Computed properties of Cu2TlInSe4 (I-4)

The starting structure is that of CuInSe2 (I-42d), with 1/2 of the In replaced by Tl in one ordered arrangement.

How was it computed?
We optimised the atoms and lattice with plane-wave PBE in GPAW, keeping the symmetry. For comparison we relaxed it with the machine-learned potential PET-OMAD-S.

Computing times, on virtual CPUs of a shared server
Method | k-points | One run
PBE (GPAW) | 6×6×6 | 4.1 min on 2 CPUs
mBJ (VASP) | 6×6×6 | not given
PET-OMAD-S | n/a | under 1 s on 1 CPU
One run is the wall time to compute the 8-atom cell from scratch, at fixed geometry with those k-points, plus any analysis of its bands, orbitals and charges, which differs between methods.

Where are the atoms?
The crystal is tetragonal, I-4 (No. 82), with a = 5.910 Å, c = 11.928 Å. Its sites are Cu 2a (0, 0, 0), 2c (0, 1/2, 1/4); Se 8g (0.243, 0.288, 0.3781); In 2b (0, 0, 1/2); Tl 2d (1/2, 0, 1/4). Tl has 4 Se at 2.75 Å; In has 4 Se at 2.66 Å; Cu has 4 Se at 2.44 to 2.45 Å.

What does the calculation predict?
Method | Formation energy (eV/atom) | Volume per atom (Å³) | Bulk modulus (GPa)
PBE | −0.344 | 26.04 | n/a
PET-OMAD-S | −0.303 | 24.59 | 57

It has no band gap in PBE.

What is known of its stability?
At 0 K, PET-OMAD-S finds no imaginary vibration in a supercell of 64 atoms.